Relaxed structures: RhSn2

In RhSn2, one Sn atom in 16 was replaced by Li or Ni. All runs used one cell of 24 atoms, in which the atoms and the lattice relaxed.

Li substituting for Sn in RhSn2 (I4/mcm), 1 in 16, relaxed in r2SCAN:
{"group": "Imm2", "cell": {"a": 9.156, "b": 11.345, "c": 9.027}, "sites": [["Li", "2b", 0, 0.5, 0.1826], ["Rh", "8e", 0.2376, 0.1284, 0.756], ["Rh", "8e", 0.2477, 0.1243, 0.2446], ["Sn", "2a", 0, 0, 0.1654], ["Sn", "2a", 0, 0, 0.8444], ["Sn", "2b", 0, 0.5, 0.8284], ["Sn", "4c", 0.1634, 0.5, 0.4928], ["Sn", "4c", 0.1662, 0, 0.5046], ["Sn", "4d", 0, 0.2516, 0.6561], ["Sn", "4d", 0, 0.259, 0.3295], ["Sn", "8e", 0.1603, 0.2596, 0.0027]]}

Li substituting for Sn in RhSn2 (I4/mcm), 1 in 16, relaxed in PBEsol:
{"group": "Imm2", "cell": {"a": 9.117, "b": 11.236, "c": 8.988}, "sites": [["Li", "2b", 0, 0.5, 0.1798], ["Rh", "8e", 0.2386, 0.1278, 0.7549], ["Rh", "8e", 0.2479, 0.1244, 0.2452], ["Sn", "2a", 0, 0, 0.1648], ["Sn", "2a", 0, 0, 0.8438], ["Sn", "2b", 0, 0.5, 0.836], ["Sn", "4c", 0.1626, 0.5, 0.4937], ["Sn", "4c", 0.1651, 0, 0.5038], ["Sn", "4d", 0, 0.2523, 0.6564], ["Sn", "4d", 0, 0.2591, 0.3298], ["Sn", "8e", 0.1603, 0.2581, 0.0021]]}

Ni substituting for Sn in RhSn2 (I4/mcm), 1 in 16, relaxed in r2SCAN:
{"group": "Imm2", "cell": {"a": 9.2, "b": 11.302, "c": 9.008}, "sites": [["Ni", "2b", 0, 0.5, 0.276], ["Rh", "8e", 0.2365, 0.1258, 0.7491], ["Rh", "8e", 0.2472, 0.1255, 0.2416], ["Sn", "2a", 0, 0, 0.1655], ["Sn", "2a", 0, 0, 0.8411], ["Sn", "2b", 0, 0.5, 0.8286], ["Sn", "4c", 0.1655, 0, 0.498], ["Sn", "4c", 0.1737, 0.5, 0.4945], ["Sn", "4d", 0, 0.2497, 0.6506], ["Sn", "4d", 0, 0.265, 0.3246], ["Sn", "8e", 0.159, 0.2602, 0.9976]]}

Ni substituting for Sn in RhSn2 (I4/mcm), 1 in 16, relaxed in PBEsol:
{"group": "Imm2", "cell": {"a": 9.146, "b": 11.203, "c": 8.949}, "sites": [["Ni", "2b", 0, 0.5, 0.2617], ["Rh", "8e", 0.2386, 0.1253, 0.7481], ["Rh", "8e", 0.2486, 0.1252, 0.2427], ["Sn", "2a", 0, 0, 0.164], ["Sn", "2a", 0, 0, 0.8399], ["Sn", "2b", 0, 0.5, 0.8452], ["Sn", "4c", 0.1642, 0, 0.4975], ["Sn", "4c", 0.1685, 0.5, 0.4941], ["Sn", "4d", 0, 0.2514, 0.6515], ["Sn", "4d", 0, 0.2638, 0.3247], ["Sn", "8e", 0.1594, 0.2577, 0.9975]]}
